Magnetic moments of CrMnO4 (Cmcm)

The starting structure is Materials Project mp-754276.

Method
VASP relaxed the atoms and the lattice in PBE+U, with PBE PAW potentials (O, Cr_pv, Mn_pv), a 520 eV cutoff, Gaussian smearing of 0.05 eV, U = 3.7 eV on Cr d, U = 3.9 eV on Mn d and 5×5×4 k-points along the computed cell's own vectors. r2SCAN was run once at that geometry, with no U, from the same starting spins. Its potential for Cr has the 3p shell in the core. The spins are collinear and spin–orbit coupling is left out, so no moment has an orbital part. An atom's moment is the part within a sphere round it, so the atoms' moments needn't add up to the cell's. In a test, such moments on V to Ni lay typically 0.2 to 0.4 μB from measured ordered moments. In a test, a search of spin orders like the one below ended with antiparallel spins for three in four known antiferromagnets, and with parallel ones for seven in eight ferromagnets.

Computing times, on virtual CPUs of a shared server
Method | k-points | Work | Runs | Total CPU time
PBE+U (VASP) | 5×5×4 | 1 cell of 12 atoms, relaxed | 5 | 2.3 h
r2SCAN (VASP) | 5×5×4 | 1 cell of 12 atoms, fixed geometry | 1 | 16 min
A total includes any relaxation, mostly from another method's geometry, and further runs for band edges, spin states, other properties or references, whose cells and meshes can differ.

The PBE+U formation energy is against the pure elements, each relaxed by the same method but with no U on Cr or Mn. It includes the fitted corrections of Wang et al. (2021) that the Materials Project uses: −0.687 eV for each O, −1.999 eV for each Cr and −1.668 eV for each Mn. In a test on known compounds, such values lay typically 0.05 eV per atom from measured enthalpies, and over 0.18 in one case of ten. It doesn't show whether the crystal is stable against other compounds.

Structure
The crystal is orthorhombic (Cmcm). Its 12-atom cell in fractional coordinates:
a, b, c = 5.133, 5.133, 6.692 Å; α, β, γ = 90°, 90°, 113.52°
O 0.7555 0.2445 0.9484
O 0.2445 0.7555 0.0516
O 0.7555 0.2445 0.5516
O 0.2445 0.7555 0.4484
O 0.2826 0.2171 0.75
O 0.2171 0.2826 0.25
O 0.7174 0.7829 0.25
O 0.7829 0.7174 0.75
Cr 0.6442 0.3558 0.75
Cr 0.3558 0.6442 0.25
Mn 0 0 0
Mn 0 0 0.5

Spin moments in μB, in the same order of atoms:
PBE+U: −0.03 −0.03 −0.03 −0.03 −0.03 −0.03 −0.03 −0.03 0.38 0.38 4.55 4.55
r2SCAN: 0.00 0.00 0.00 0.00 −0.02 −0.02 −0.02 −0.02 0.41 0.41 4.41 4.41

Results
Property | Method and value
Net spin moment of the 12-atom cell | PBE+U gives 10.00 μB, r2SCAN gives 10.00 μB
Formation energy | PBE+U gives −1.882 eV/atom
Volume | PBE+U gives 13.47 Å³ per atom

In PBE+U the state given has parallel spins, and a gap at the computed k-points. Its spins started with sizes of 4 μB on Cr and 5 μB on Mn. The crystal was first relaxed from a start with parallel spins, and two other patterns of signs were then tried at that geometry. The first state is the one given. The nearest other had antiparallel spins that cancel, and lay 4 meV per atom of Cr or Mn above it. So small a difference leaves the true order open. The relaxation kept the symmetry of the atoms and their starting spins. Any distortions of under 0.02 Å were then averaged out.

Experiment
The measured lattice constant a is 5.5876 Å at 298 K (Nalbandyan et al., 2013), while PBE+U gives 5.627 Å. The measured lattice constant b is 8.4568 Å at 298 K (Nalbandyan et al., 2013), while PBE+U gives 8.586 Å. The measured lattice constant c is 6.5213 Å at 298 K (Nalbandyan et al., 2013), while PBE+U gives 6.692 Å.